Relaxed structures: ZrSiC2

One point defect at a time was put into ZrSiC2: C vacancy (next to 1 Si and 3 Zr); Si vacancy (site 2 of 2). The perfect cell has 32 atoms. Its lattice was held, and the atoms relaxed.

A neutral C vacancy (next to 1 Si and 3 Zr) in ZrSiC2 (P3m1), 32-atom cell, relaxed in PBEsol:
{"group": "P3m1", "cell": {"a": 6.597, "c": 11.165}, "sites": [["C", "1a", 0, 0, 0.0241], ["C", "1b", "1/3", "2/3", 0.2521], ["C", "1c", "2/3", "1/3", 0.758], ["C", "3d", 0.0012, 0.5006, 0.03], ["C", "3d", 0.1686, 0.3373, 0.7373], ["C", "3d", 0.3329, 0.1665, 0.2514], ["C", "3d", 0.5032, 0.0064, 0.4733], ["Si", "1a", 0, 0, 0.3049], ["Si", "1b", "1/3", "2/3", 0.0789], ["Si", "3d", 0.0007, 0.5003, 0.303], ["Si", "3d", 0.3315, 0.1658, 0.0765], ["Zr", "1a", 0, 0, 0.8136], ["Zr", "1c", "2/3", "1/3", 0.5618], ["Zr", "3d", 0.0063, 0.5032, 0.8262], ["Zr", "3d", 0.1585, 0.317, 0.5455]]}

A neutral Si vacancy (site 2 of 2) in ZrSiC2 (P3m1), 32-atom cell, relaxed in r2SCAN:
{"group": "P3m1", "cell": {"a": 6.636, "c": 11.199}, "sites": [["C", "1a", 0, 0, 0.0473], ["C", "1a", 0, 0, 0.4855], ["C", "1b", "1/3", "2/3", 0.2457], ["C", "1c", "2/3", "1/3", 0.741], ["C", "3d", 0.002, 0.501, 0.4702], ["C", "3d", 0.0043, 0.5022, 0.0223], ["C", "3d", 0.1649, 0.3298, 0.7511], ["C", "3d", 0.4288, 0.2144, 0.2382], ["Si", "1b", "1/3", "2/3", 0.0733], ["Si", "3d", 0.0059, 0.5029, 0.3084], ["Si", "3d", 0.344, 0.172, 0.0747], ["Zr", "1a", 0, 0, 0.8319], ["Zr", "1c", "2/3", "1/3", 0.5459], ["Zr", "3d", 0.1654, 0.3308, 0.5528], ["Zr", "3d", 0.5007, 0.0015, 0.8226]]}

A neutral Si vacancy (site 2 of 2) in ZrSiC2 (P3m1), 32-atom cell, relaxed in PBEsol:
{"group": "P3m1", "cell": {"a": 6.597, "c": 11.165}, "sites": [["C", "1a", 0, 0, 0.048], ["C", "1a", 0, 0, 0.4839], ["C", "1b", "1/3", "2/3", 0.2452], ["C", "1c", "2/3", "1/3", 0.7405], ["C", "3d", 0.0028, 0.5014, 0.4709], ["C", "3d", 0.0047, 0.5024, 0.0216], ["C", "3d", 0.1644, 0.3288, 0.7514], ["C", "3d", 0.4341, 0.217, 0.2373], ["Si", "1b", "1/3", "2/3", 0.0721], ["Si", "3d", 0.0077, 0.5038, 0.3085], ["Si", "3d", 0.344, 0.172, 0.0737], ["Zr", "1a", 0, 0, 0.8341], ["Zr", "1c", "2/3", "1/3", 0.5466], ["Zr", "3d", 0.1654, 0.3308, 0.5543], ["Zr", "3d", 0.5008, 0.0017, 0.8227]]}
